Relaxed structures: Y2TaNbO8

In Y2TaNbO8, one Ta atom in 4 was replaced by V or Mo. All runs used one cell of 48 atoms, in which the atoms and the lattice relaxed.

Y2TaNbO8 (Cm), relaxed in HSE06:
{"group": "Cm", "cell": {"a": 13.461, "b": 3.962, "c": 7.108, "beta": 106.42}, "sites": [["Nb", "2a", 0.4022, 0.5, 0.7966], ["O", "2a", 0.0489, 0, 0.8716], ["O", "2a", 0.1218, 0.5, 0.1877], ["O", "2a", 0.1327, 0, 0.4688], ["O", "2a", 0.2397, 0, 0.1414], ["O", "2a", 0.2603, 0.5, 0.8598], ["O", "2a", 0.3684, 0.5, 0.5331], ["O", "2a", 0.3773, 0, 0.8105], ["O", "2a", 0.4507, 0.5, 0.1313], ["Ta", "2a", 0.0976, 0, 0.2016], ["Y", "2a", 0.1951, 0, 0.7835], ["Y", "2a", 0.3053, 0.5, 0.2142]]}

Y2TaNbO8 (Cm), relaxed in PBEsol:
{"group": "Cm", "cell": {"a": 13.43, "b": 3.963, "c": 7.094, "beta": 106.37}, "sites": [["Nb", "2a", 0.4019, 0.5, 0.7978], ["O", "2a", 0.0495, 0, 0.8716], ["O", "2a", 0.1216, 0.5, 0.1869], ["O", "2a", 0.1335, 0, 0.4697], ["O", "2a", 0.2402, 0, 0.14], ["O", "2a", 0.2596, 0.5, 0.8613], ["O", "2a", 0.3678, 0.5, 0.5315], ["O", "2a", 0.3772, 0, 0.8113], ["O", "2a", 0.4503, 0.5, 0.1313], ["Ta", "2a", 0.098, 0, 0.2006], ["Y", "2a", 0.1954, 0, 0.784], ["Y", "2a", 0.3049, 0.5, 0.2139]]}

Y2TaNbO8 (Cm), relaxed in r2SCAN:
{"group": "Cm", "cell": {"a": 13.485, "b": 3.971, "c": 7.131, "beta": 106.42}, "sites": [["Nb", "2a", 0.4022, 0.5, 0.7967], ["O", "2a", 0.0492, 0, 0.8718], ["O", "2a", 0.1212, 0.5, 0.1872], ["O", "2a", 0.1334, 0, 0.4689], ["O", "2a", 0.2397, 0, 0.1408], ["O", "2a", 0.2599, 0.5, 0.8605], ["O", "2a", 0.3683, 0.5, 0.5319], ["O", "2a", 0.3774, 0, 0.8111], ["O", "2a", 0.4509, 0.5, 0.1318], ["Ta", "2a", 0.0978, 0, 0.2017], ["Y", "2a", 0.1948, 0, 0.7835], ["Y", "2a", 0.3053, 0.5, 0.2141]]}

Y2TaNbO8 (Cm), relaxed in r2SCAN+rVV10:
{"group": "Cm", "cell": {"a": 13.453, "b": 3.963, "c": 7.11, "beta": 106.28}, "sites": [["Nb", "2a", 0.4024, 0.5, 0.7972], ["O", "2a", 0.0496, 0, 0.872], ["O", "2a", 0.1208, 0.5, 0.1863], ["O", "2a", 0.1333, 0, 0.469], ["O", "2a", 0.2397, 0, 0.1404], ["O", "2a", 0.26, 0.5, 0.8608], ["O", "2a", 0.3681, 0.5, 0.5318], ["O", "2a", 0.3779, 0, 0.8121], ["O", "2a", 0.4505, 0.5, 0.1315], ["Ta", "2a", 0.0976, 0, 0.2011], ["Y", "2a", 0.195, 0, 0.7833], ["Y", "2a", 0.3052, 0.5, 0.2143]]}

V substituting for Ta in Y2TaNbO8 (Cm), 1 in 4, relaxed in r2SCAN+rVV10:
48
Lattice="0.0257 7.9716 -0.0481 2.0729 4.0335 -6.7773 -13.3537 -0.0422 -0.2034" pbc="T T T"
O -5.526 6.042 -6.055
O -8.373 8.004 -6.08
O -5.515 10.013 -6.081
O -8.347 4.021 -5.992
O 1.138 8.044 -5.958
O 1.125 4.068 -5.934
O -1.655 6.011 -5.881
O -1.641 10.014 -5.921
O -10.037 9.994 -5.755
O -10.048 6.009 -5.724
Nb -10.421 8.102 -5.656
O -3.361 4.025 -5.593
Nb -10.386 4.117 -5.623
O -3.346 8.012 -5.63
Y -7.66 6.029 -5.494
Nb -3.704 6.113 -5.516
Y -7.654 9.991 -5.52
Nb -3.693 10.092 -5.547
Y -0.957 8.022 -5.371
Y -0.99 4.03 -5.308
O -10.498 3.998 -3.813
O -10.481 7.989 -3.844
O -3.782 6.013 -3.707
O -3.776 9.996 -3.737
O -7.456 5.965 -3.358
O -7.465 1.933 -3.336
O -0.825 8.032 -3.225
O -0.887 3.904 -3.081
Y -10.332 3.949 -1.655
Y -10.261 7.935 -1.691
Ta -7.55 1.934 -1.51
Y -3.588 1.974 -1.528
Ta -7.534 5.912 -1.533
Y -3.545 5.92 -1.546
V -0.878 3.732 -1.41
O -7.888 3.948 -1.448
Ta -0.856 7.77 -1.404
O -7.864 7.936 -1.438
O -1.166 5.941 -1.345
O -1.144 2.033 -1.248
O -12.527 3.884 -1.172
O -9.575 5.937 -1.17
O -9.587 1.966 -1.147
O -12.37 7.882 -1.119
O -5.712 1.963 -1.003
O -2.828 3.944 -1.031
O -5.698 5.921 -1.028
O -2.865 7.957 -1.029

Mo substituting for Ta in Y2TaNbO8 (Cm), 1 in 4, spin-polarized, relaxed in HSE06:
48
Lattice="0 7.9339 0 2.0927 3.967 -6.7902 -13.4193 0 -0.16" pbc="T T T"
O -8.394 3.967 -5.953
O -5.539 5.95 -6.008
O -8.408 7.934 -5.975
O 1.146 7.934 -5.951
O -5.539 9.917 -6.008
O 1.167 3.967 -5.914
O -1.681 5.949 -5.874
O -1.681 9.919 -5.874
O -3.354 3.967 -5.566
O -10.075 5.946 -5.636
Nb -10.457 7.934 -5.587
O -3.364 7.934 -5.564
O -10.075 9.922 -5.636
Nb -10.428 3.967 -5.545
Nb -3.728 5.952 -5.479
Nb -3.728 9.916 -5.479
Y -0.978 3.967 -5.393
Y -7.694 5.954 -5.437
Y -7.694 9.914 -5.437
Y -0.973 7.934 -5.34
O -10.556 3.967 -3.75
O -10.561 7.934 -3.783
O -3.81 5.946 -3.68
O -3.81 9.922 -3.68
O -7.499 1.98 -3.289
O -7.499 5.954 -3.289
O -0.801 7.934 -3.197
O -0.851 3.967 -3.138
Y -10.398 3.967 -1.574
Y -10.35 7.934 -1.609
Ta -7.598 1.988 -1.471
Y -3.633 1.981 -1.507
Ta -7.598 5.946 -1.471
Y -3.633 5.953 -1.507
O -7.947 3.967 -1.38
Mo -0.939 3.967 -1.407
O -7.948 7.934 -1.38
Ta -0.87 7.934 -1.37
O -1.219 1.97 -1.274
O -1.219 5.964 -1.274
O -9.632 1.985 -1.088
O -9.632 5.949 -1.088
O -5.765 1.985 -0.961
O -12.516 3.967 -1.026
O -2.919 3.967 -0.992
O -5.765 5.949 -0.961
O -12.464 7.934 -1.032
O -2.927 7.934 -0.972

Mo substituting for Ta in Y2TaNbO8 (Cm), 1 in 4, spin-polarized, relaxed in PBEsol:
48
Lattice="0 7.934 0 2.0842 3.967 -6.7789 -13.3841 0 -0.1656" pbc="T T T"
O -8.361 3.967 -5.958
O -5.537 5.952 -6.002
O -8.379 7.934 -5.981
O -5.537 9.916 -6.002
O 1.151 3.967 -5.905
O -1.666 5.949 -5.876
O 1.131 7.934 -5.944
O -1.666 9.919 -5.876
O -3.35 3.967 -5.57
O -10.05 5.946 -5.641
Nb -10.424 7.934 -5.588
O -3.357 7.934 -5.564
O -10.05 9.922 -5.641
Nb -10.396 3.967 -5.55
Nb -3.713 5.952 -5.481
Nb -3.713 9.916 -5.481
Y -0.981 3.967 -5.378
Y -7.681 5.954 -5.436
Y -7.681 9.914 -5.436
Y -0.978 7.934 -5.332
O -10.533 7.934 -3.768
O -10.525 3.967 -3.738
O -3.79 5.944 -3.666
O -3.79 9.924 -3.666
O -7.49 1.978 -3.295
O -7.49 5.956 -3.295
O -0.853 3.967 -3.151
O -0.815 7.934 -3.195
Y -10.363 3.967 -1.576
Y -10.321 7.934 -1.607
Ta -7.586 1.987 -1.466
Y -3.618 1.982 -1.505
Ta -7.586 5.947 -1.466
Y -3.618 5.952 -1.505
O -7.929 3.967 -1.379
Mo -0.945 3.967 -1.395
O -7.925 7.934 -1.375
Ta -0.88 7.934 -1.358
O -1.206 1.978 -1.259
O -1.206 5.956 -1.259
O -9.619 1.985 -1.082
O -9.619 5.949 -1.082
O -5.744 1.987 -0.965
O -12.488 3.967 -1.036
O -2.924 3.967 -0.978
O -5.744 5.947 -0.965
O -12.428 7.934 -1.033
O -2.929 7.934 -0.965

Mo substituting for Ta in Y2TaNbO8 (Cm), 1 in 4, spin-polarized, relaxed in r2SCAN:
48
Lattice="0 7.9534 0 2.0962 3.9767 -6.8125 -13.4439 0 -0.1613" pbc="T T T"
O -8.404 3.977 -5.979
O -5.554 5.965 -6.028
O -8.417 7.953 -5.999
O 1.144 7.953 -5.968
O -5.554 9.941 -6.028
O 1.165 3.977 -5.936
O -1.679 5.964 -5.899
O -1.679 9.943 -5.899
O -10.096 5.96 -5.66
O -10.096 9.947 -5.66
Nb -10.447 3.977 -5.565
O -3.365 3.977 -5.593
Nb -10.475 7.953 -5.605
O -3.374 7.953 -5.587
Y -7.707 5.968 -5.455
Nb -3.735 5.966 -5.498
Y -7.707 9.939 -5.455
Nb -3.735 9.941 -5.498
Y -0.978 3.977 -5.409
Y -0.975 7.953 -5.357
O -10.572 3.977 -3.755
O -10.576 7.953 -3.787
O -3.812 5.958 -3.685
O -3.812 9.949 -3.685
O -7.523 1.985 -3.302
O -7.523 5.969 -3.302
O -0.856 3.977 -3.163
O -0.814 7.953 -3.207
Y -10.413 3.977 -1.579
Y -10.369 7.953 -1.613
Ta -7.614 1.992 -1.477
Y -3.641 1.986 -1.511
Ta -7.614 5.961 -1.477
Y -3.641 5.968 -1.511
O -7.955 3.977 -1.381
Mo -0.942 3.977 -1.414
O -7.953 7.953 -1.38
Ta -0.874 7.953 -1.374
O -1.213 1.975 -1.271
O -1.213 5.978 -1.271
O -9.65 1.989 -1.088
O -9.65 5.964 -1.088
O -5.777 1.991 -0.969
O -12.539 3.977 -1.032
O -2.93 3.977 -0.989
O -5.777 5.962 -0.969
O -12.489 7.953 -1.04
O -2.934 7.953 -0.974

Mo substituting for Ta in Y2TaNbO8 (Cm), 1 in 4, spin-polarized, relaxed in r2SCAN+rVV10:
48
Lattice="0 7.9365 0 2.0856 3.9683 -6.7959 -13.4116 0 -0.1718" pbc="T T T"
O -8.387 3.968 -5.975
O -5.55 5.953 -6.022
O -8.401 7.937 -5.994
O 1.132 7.937 -5.958
O -5.55 9.92 -6.022
O 1.153 3.968 -5.924
O -1.679 5.951 -5.888
O -1.679 9.922 -5.888
O -10.078 5.948 -5.662
O -10.078 9.925 -5.662
Nb -10.426 3.968 -5.565
O -3.365 3.968 -5.589
Nb -10.455 7.937 -5.606
O -3.373 7.937 -5.583
Nb -3.73 5.953 -5.493
Nb -3.73 9.92 -5.493
Y -0.98 3.968 -5.394
Y -7.693 5.956 -5.449
Y -7.693 9.917 -5.449
Y -0.978 7.937 -5.344
O -10.551 3.968 -3.755
O -10.558 7.937 -3.786
O -3.806 5.945 -3.679
O -3.806 9.928 -3.679
O -7.505 1.98 -3.301
O -7.505 5.957 -3.301
O -0.851 3.968 -3.159
O -0.815 7.937 -3.2
Y -10.387 3.968 -1.587
Y -10.345 7.937 -1.62
Ta -7.597 1.988 -1.476
Y -3.632 1.981 -1.512
Ta -7.597 5.949 -1.476
Y -3.632 5.955 -1.512
O -7.935 3.968 -1.38
Mo -0.941 3.968 -1.408
O -7.933 7.937 -1.378
Ta -0.874 7.937 -1.367
O -1.208 1.972 -1.262
O -1.208 5.965 -1.262
O -9.629 1.985 -1.092
O -9.629 5.951 -1.092
O -5.76 1.987 -0.969
O -12.507 3.968 -1.039
O -2.925 3.968 -0.987
O -5.76 5.949 -0.969
O -12.456 7.937 -1.044
O -2.929 7.937 -0.972
